Relaxed structures: K2Sc2As2O

One point defect at a time was put into K2Sc2As2O: O vacancy; As vacancy; As interstitial. The perfect cell has 35 atoms. Its lattice was held, and the atoms relaxed.

K2Sc2As2O (I4/mmm), relaxed in r2SCAN+rVV10:
{"group": "I4/mmm", "cell": {"a": 4.347, "c": 16.75}, "sites": [["As", "4e", 0, 0, 0.3925], ["K", "4e", 0, 0, 0.1807], ["O", "2a", 0, 0, 0], ["Sc", "4c", 0, 0.5, 0]]}

A neutral O vacancy in K2Sc2As2O (I4/mmm), 35-atom cell, relaxed in r2SCAN:
{"group": "I4/m", "cell": {"a": 9.75, "c": 16.938}, "sites": [["As", "4e", 0, 0, 0.3933], ["As", "16i", 0.0987, 0.2972, 0.1058], ["K", "4e", 0, 0, 0.1831], ["K", "16i", 0.0987, 0.2999, 0.3196], ["O", "8h", 0.0994, 0.2991, 0.5], ["Sc", "4c", 0, 0.5, 0], ["Sc", "8h", 0.0967, 0.8002, 0.5], ["Sc", "8h", 0.1069, 0.7896, 0]]}

A neutral O vacancy in K2Sc2As2O (I4/mmm), 35-atom cell, relaxed in PBEsol:
{"group": "I4/m", "cell": {"a": 9.664, "c": 16.828}, "sites": [["As", "4e", 0, 0, 0.3929], ["As", "16i", 0.0983, 0.2962, 0.1059], ["K", "4e", 0, 0, 0.1836], ["K", "16i", 0.0983, 0.2999, 0.32], ["O", "8h", 0.0993, 0.2991, 0.5], ["Sc", "4c", 0, 0.5, 0], ["Sc", "8h", 0.0967, 0.8006, 0.5], ["Sc", "8h", 0.1074, 0.7886, 0]]}

A neutral O vacancy in K2Sc2As2O (I4/mmm), 35-atom cell, relaxed in r2SCAN+rVV10:
{"group": "I4/m", "cell": {"a": 9.721, "c": 16.75}, "sites": [["As", "4e", 0, 0, 0.3923], ["As", "16i", 0.0988, 0.2974, 0.1069], ["K", "4e", 0, 0, 0.1841], ["K", "16i", 0.0988, 0.2999, 0.3187], ["O", "8h", 0.0995, 0.2991, 0.5], ["Sc", "4c", 0, 0.5, 0], ["Sc", "8h", 0.0971, 0.8002, 0.5], ["Sc", "8h", 0.1062, 0.7904, 0]]}

A neutral As vacancy in K2Sc2As2O (I4/mmm), 35-atom cell, relaxed in r2SCAN:
{"group": "I4", "cell": {"a": 9.75, "c": 16.938}, "sites": [["As", "2a", 0, 0, 0.7998], ["As", "8c", 0.1, 0.2994, 0.3068], ["As", "8c", 0.1029, 0.3009, 0.0925], ["K", "2a", 0, 0, 0.0199], ["K", "2a", 0, 0, 0.3743], ["K", "8c", 0.0999, 0.3002, 0.5227], ["K", "8c", 0.1006, 0.3025, 0.8803], ["O", "2a", 0, 0, 0.1984], ["O", "8c", 0.0985, 0.2975, 0.6985], ["Sc", "4b", 0, 0.5, 0.1984], ["Sc", "8c", 0.0972, 0.7995, 0.1981], ["Sc", "8c", 0.1038, 0.7946, 0.7053]]}

A neutral As vacancy in K2Sc2As2O (I4/mmm), 35-atom cell, relaxed in PBEsol:
{"group": "I4", "cell": {"a": 9.664, "c": 16.828}, "sites": [["As", "2a", 0, 0, 0.7988], ["As", "8c", 0.0997, 0.2991, 0.3072], ["As", "8c", 0.1032, 0.301, 0.0923], ["K", "2a", 0, 0, 0.0206], ["K", "2a", 0, 0, 0.3735], ["K", "8c", 0.1001, 0.3008, 0.5231], ["K", "8c", 0.1008, 0.3026, 0.88], ["O", "2a", 0, 0, 0.1981], ["O", "8c", 0.0983, 0.2973, 0.6984], ["Sc", "4b", 0, 0.5, 0.1984], ["Sc", "8c", 0.0967, 0.7995, 0.198], ["Sc", "8c", 0.1046, 0.7932, 0.7059]]}

A neutral As vacancy in K2Sc2As2O (I4/mmm), 35-atom cell, relaxed in r2SCAN+rVV10:
{"group": "I4", "cell": {"a": 9.721, "c": 16.75}, "sites": [["As", "2a", 0, 0, 0.8011], ["As", "8c", 0.1, 0.2993, 0.3079], ["As", "8c", 0.1026, 0.3008, 0.0915], ["K", "2a", 0, 0, 0.0184], ["K", "2a", 0, 0, 0.3761], ["K", "8c", 0.0997, 0.2995, 0.5216], ["K", "8c", 0.1004, 0.3023, 0.8812], ["O", "2a", 0, 0, 0.1984], ["O", "8c", 0.0986, 0.2976, 0.6985], ["Sc", "4b", 0, 0.5, 0.1984], ["Sc", "8c", 0.0974, 0.7996, 0.1982], ["Sc", "8c", 0.1035, 0.7949, 0.7051]]}

A neutral As interstitial in K2Sc2As2O (I4/mmm), 35-atom cell, relaxed in r2SCAN:
36
Lattice="4.3601 8.7202 0 -8.7202 4.3601 0 6.5402 2.1801 8.4691" pbc="T T T"
Sc -0.004 2.216 0.036
O -4.374 4.389 0.031
O 0.015 4.398 0.008
Sc -4.352 6.553 0.033
Sc -2.198 8.717 0.032
O 0 8.757 0
Sc 2.198 4.349 0.055
Sc -6.558 4.423 0.051
Sc -0.013 6.571 0.067
O -4.357 8.746 0.059
O 4.358 8.752 0.1
Sc -4.359 10.95 0.095
Sc 0.012 10.942 0.08
As -2.161 6.576 1.771
As 2.166 6.58 1.804
As -2.175 10.902 1.843
As 2.176 10.921 1.781
As 2.176 2.203 1.852
K 0.094 8.773 2.935
K 4.384 8.739 3.031
K -4.485 8.788 2.978
K -4.287 4.394 3.061
K -0.068 4.377 3.065
K -2.193 7.67 4.854
K 2.193 10.51 5.283
K 6.552 10.916 5.441
As -2.17 4.786 5.481
K 2.144 6.562 5.457
K 6.548 6.646 5.472
As -0.059 4.354 6.669
As 4.288 4.424 6.678
As 0.013 8.75 6.73
As 4.403 8.729 6.67
As 0.072 13.067 6.658
Sc 8.739 10.965 8.447
Sc 4.364 6.572 8.458

A neutral As interstitial in K2Sc2As2O (I4/mmm), 35-atom cell, relaxed in PBEsol:
36
Lattice="4.3218 8.6436 0 -8.6436 4.3218 0 6.4827 2.1609 8.4142" pbc="T T T"
Sc -0.005 2.2 0.036
Sc -6.498 4.39 0.049
O -4.334 4.358 0.033
Sc -2.159 4.355 0.004
O 0.011 4.356 0.019
Sc -4.313 6.501 0.035
Sc -2.173 8.641 0.041
O 0.002 8.68 0.01
Sc -4.322 2.204 0.064
Sc 2.178 4.314 0.06
Sc -0.002 6.512 0.057
O -4.317 8.675 0.052
O 4.319 8.68 0.088
Sc -4.321 10.858 0.075
As 2.158 2.186 1.843
As -2.144 6.519 1.775
As 2.154 6.527 1.79
As -2.162 10.815 1.823
As 2.157 10.83 1.776
K 0.083 8.7 2.903
K -0.06 4.343 3.037
K -4.257 4.352 3.033
K -4.442 8.72 2.953
K 4.349 8.662 3.001
K -2.177 7.559 4.862
K 2.177 10.391 5.244
K 2.132 6.515 5.426
K 6.481 6.582 5.438
K 6.498 10.822 5.403
As -2.151 4.708 5.451
As -0.025 4.316 6.62
As 4.247 4.391 6.633
As 4.369 8.656 6.631
As 0.04 12.952 6.611
As 0.011 8.68 6.683
Sc 8.655 10.875 8.4

A neutral As interstitial in K2Sc2As2O (I4/mmm), 35-atom cell, relaxed in r2SCAN+rVV10:
36
Lattice="4.3472 8.6944 0 -8.6944 4.3472 0 6.5208 2.1736 8.375" pbc="T T T"
Sc -0.003 2.204 0.037
Sc -6.539 4.404 0.044
O -4.362 4.371 0.03
O 0.016 4.38 0.004
Sc -4.339 6.529 0.03
Sc -2.19 8.685 0.036
Sc 2.191 4.332 0.053
Sc -0.009 6.548 0.062
O -4.343 8.717 0.057
O 4.345 8.721 0.108
Sc -4.346 10.913 0.104
Sc 0.009 10.905 0.08
As 2.169 2.19 1.847
As -2.154 6.547 1.764
As 2.159 6.556 1.803
As -2.169 10.86 1.848
As 2.172 10.887 1.779
K 0.111 8.745 2.926
K -4.28 4.376 3.037
K -0.062 4.36 3.042
K 4.365 8.712 3.02
K -4.484 8.755 2.963
K -2.186 7.701 4.761
K 2.188 10.527 5.237
As -2.164 4.837 5.428
K 2.137 6.543 5.376
K 6.524 6.625 5.394
K 6.534 10.876 5.363
As -0.052 4.33 6.578
As 4.271 4.406 6.586
As 0.018 8.721 6.635
As 4.387 8.701 6.576
As 0.066 13.015 6.565
Sc 8.714 10.928 8.345
Sc 4.35 6.548 8.363
O 6.521 10.9 8.373
